Relaxed structures: Ba2ScTaO6

In Ba2ScTaO6, a fraction x of the Ba atoms was replaced by Ca. Every composition used one cell of 10 atoms with 2 of these sites, and the atoms and the lattice relaxed.

Ba2ScTaO6 (Fm-3m), relaxed in r2SCAN+D3(BJ)-ATM (our DFT code):
{"group": "Fm-3m", "cell": {"a": 8.219}, "sites": [["Ba", "8c", 0.25, 0.25, 0.25], ["O", "24e", 0, 0, 0.2572], ["Sc", "4a", 0, 0, 0], ["Ta", "4b", 0, 0, 0.5]]}

BaCaScTaO6 (F-43m), unstable to distortion according to a learned potential, relaxed in r2SCAN (our DFT code):
{"group": "F-43m", "cell": {"a": 8.128}, "sites": [["Ba", "4d", 0.25, 0.25, 0.75], ["Ca", "4c", 0.25, 0.25, 0.25], ["O", "24f", 0, 0, 0.2562], ["Sc", "4a", 0, 0, 0], ["Ta", "4b", 0, 0, 0.5]]}

BaCaScTaO6 (F-43m), unstable to distortion according to a learned potential, relaxed in r2SCAN+D3(BJ)-ATM (our DFT code):
{"group": "F-43m", "cell": {"a": 8.11}, "sites": [["Ba", "4c", 0.25, 0.25, 0.25], ["Ca", "4d", 0.25, 0.25, 0.75], ["O", "24f", 0, 0, 0.2561], ["Sc", "4a", 0, 0, 0], ["Ta", "4b", 0, 0, 0.5]]}

Ca2ScTaO6 (Fm-3m), unstable to distortion according to a learned potential, relaxed in r2SCAN (our DFT code):
{"group": "Fm-3m", "cell": {"a": 8.005}, "sites": [["Ca", "8c", 0.25, 0.25, 0.25], ["O", "24e", 0, 0, 0.255], ["Sc", "4a", 0, 0, 0], ["Ta", "4b", 0, 0, 0.5]]}

Ca2ScTaO6 (Fm-3m), unstable to distortion according to a learned potential, relaxed in LDA (VASP):
{"group": "Fm-3m", "cell": {"a": 7.929}, "sites": [["Ca", "8c", 0.25, 0.25, 0.25], ["O", "24e", 0, 0, 0.254], ["Sc", "4a", 0, 0, 0], ["Ta", "4b", 0, 0, 0.5]]}

Ca2ScTaO6 (Fm-3m), unstable to distortion according to a learned potential, relaxed in r2SCAN+D3(BJ)-ATM (our DFT code):
{"group": "Fm-3m", "cell": {"a": 7.988}, "sites": [["Ca", "8c", 0.25, 0.25, 0.25], ["O", "24e", 0, 0, 0.2549], ["Sc", "4a", 0, 0, 0], ["Ta", "4b", 0, 0, 0.5]]}
